Relaxed structures: NaLiO2

In NaLiO2, every O atom was replaced by S or Se. Each began in the structure of NaLiO2, and the atoms and the lattice relaxed within its symmetry.

NaLiO2 (P-6m2), relaxed in LDA (GPAW):
{"group": "P-6m2", "cell": {"a": 3.487, "c": 3.948}, "sites": [["Li", "1d", "1/3", "2/3", 0.5], ["Na", "1a", 0, 0, 0], ["O", "2i", "2/3", "1/3", 0.1948]]}

NaLiO2 (P-6m2), relaxed in BEEF-vdW (VASP):
{"group": "P-6m2", "cell": {"a": 3.585, "c": 4.129}, "sites": [["Li", "1d", "1/3", "2/3", 0.5], ["Na", "1a", 0, 0, 0], ["O", "2i", "2/3", "1/3", 0.194]]}

NaLiO2 (P-6m2), relaxed in TPSS (VASP):
{"group": "P-6m2", "cell": {"a": 3.534, "c": 4.04}, "sites": [["Li", "1d", "1/3", "2/3", 0.5], ["Na", "1a", 0, 0, 0], ["O", "2i", "2/3", "1/3", 0.1981]]}

NaLiO2 (P-6m2), relaxed in HISS (our DFT code):
{"group": "P-6m2", "cell": {"a": 3.526, "c": 4.029}, "sites": [["Li", "1d", "1/3", "2/3", 0.5], ["Na", "1a", 0, 0, 0], ["O", "2i", "2/3", "1/3", 0.1858]]}

NaLiS2 (P-6m2), unstable to distortion according to a learned potential, relaxed in r2SCAN (our DFT code):
{"group": "P-6m2", "cell": {"a": 4.289, "c": 5.094}, "sites": [["Li", "1d", "1/3", "2/3", 0.5], ["Na", "1a", 0, 0, 0], ["S", "2i", "2/3", "1/3", 0.2136]]}

NaLiS2 (P-6m2), unstable to distortion according to a learned potential, relaxed in PBEsol (Quantum ESPRESSO):
{"group": "P-6m2", "cell": {"a": 4.265, "c": 4.99}, "sites": [["Li", "1d", "1/3", "2/3", 0.5], ["Na", "1a", 0, 0, 0], ["S", "2i", "2/3", "1/3", 0.2195]]}

NaLiS2 (P-6m2), unstable to distortion according to a learned potential, relaxed in BEEF-vdW (VASP):
{"group": "P-6m2", "cell": {"a": 4.312, "c": 5.135}, "sites": [["Li", "1d", "1/3", "2/3", 0.5], ["Na", "1a", 0, 0, 0], ["S", "2i", "2/3", "1/3", 0.2131]]}

NaLiS2 (P-6m2), unstable to distortion according to a learned potential, relaxed in TPSS (VASP):
{"group": "P-6m2", "cell": {"a": 4.276, "c": 5.051}, "sites": [["Li", "1d", "1/3", "2/3", 0.5], ["Na", "1a", 0, 0, 0], ["S", "2i", "2/3", "1/3", 0.2178]]}

NaLiS2 (P-6m2), unstable to distortion according to a learned potential, relaxed in HSE06 (VASP):
{"group": "P-6m2", "cell": {"a": 4.302, "c": 5.072}, "sites": [["Li", "1d", "1/3", "2/3", 0.5], ["Na", "1a", 0, 0, 0], ["S", "2i", "2/3", "1/3", 0.2121]]}

NaLiS2 (P-6m2), unstable to distortion according to a learned potential, relaxed in HISS (our DFT code):
{"group": "P-6m2", "cell": {"a": 4.291, "c": 5.077}, "sites": [["Li", "1d", "1/3", "2/3", 0.5], ["Na", "1a", 0, 0, 0], ["S", "2i", "2/3", "1/3", 0.2106]]}

NaLiS2 (P-6m2), unstable to distortion according to a learned potential, relaxed in LDA (SIESTA) (doubtful: this method may have relaxed the cell to another structure than the given one):
{"group": "P-6m2", "cell": {"a": 4.074, "c": 5.171}, "sites": [["Li", "1d", "1/3", "2/3", 0.5], ["Na", "1a", 0, 0, 0], ["S", "2i", "2/3", "1/3", 0.2917]]}

NaLiSe2 (P-6m2), unstable to distortion according to a learned potential, relaxed in r2SCAN (our DFT code):
{"group": "P-6m2", "cell": {"a": 4.351, "c": 5.648}, "sites": [["Li", "1d", "1/3", "2/3", 0.5], ["Na", "1a", 0, 0, 0], ["Se", "2i", "2/3", "1/3", 0.2865]]}

NaLiSe2 (P-6m2), unstable to distortion according to a learned potential, relaxed in PBEsol (Quantum ESPRESSO):
{"group": "P-6m2", "cell": {"a": 4.315, "c": 5.435}, "sites": [["Li", "1d", "1/3", "2/3", 0.5], ["Na", "1a", 0, 0, 0], ["Se", "2i", "2/3", "1/3", 0.2648]]}

NaLiSe2 (P-6m2), unstable to distortion according to a learned potential, relaxed in LDA (GPAW):
{"group": "P-6m2", "cell": {"a": 4.257, "c": 5.39}, "sites": [["Li", "1d", "1/3", "2/3", 0.5], ["Na", "1a", 0, 0, 0], ["Se", "2i", "2/3", "1/3", 0.2636]]}

NaLiSe2 (P-6m2), unstable to distortion according to a learned potential, relaxed in BEEF-vdW (VASP):
{"group": "P-6m2", "cell": {"a": 4.364, "c": 5.741}, "sites": [["Li", "1d", "1/3", "2/3", 0.5], ["Na", "1a", 0, 0, 0], ["Se", "2i", "2/3", "1/3", 0.2863]]}

NaLiSe2 (P-6m2), unstable to distortion according to a learned potential, relaxed in TPSS (VASP):
{"group": "P-6m2", "cell": {"a": 4.329, "c": 5.629}, "sites": [["Li", "1d", "1/3", "2/3", 0.5], ["Na", "1a", 0, 0, 0], ["Se", "2i", "2/3", "1/3", 0.2824]]}

NaLiSe2 (P-6m2), unstable to distortion according to a learned potential, relaxed in HSE06 (VASP):
{"group": "P-6m2", "cell": {"a": 4.362, "c": 5.646}, "sites": [["Li", "1d", "1/3", "2/3", 0.5], ["Na", "1a", 0, 0, 0], ["Se", "2i", "2/3", "1/3", 0.288]]}

NaLiSe2 (P-6m2), unstable to distortion according to a learned potential, relaxed in HISS (our DFT code):
{"group": "P-6m2", "cell": {"a": 4.354, "c": 5.646}, "sites": [["Li", "1d", "1/3", "2/3", 0.5], ["Na", "1a", 0, 0, 0], ["Se", "2i", "2/3", "1/3", 0.2894]]}
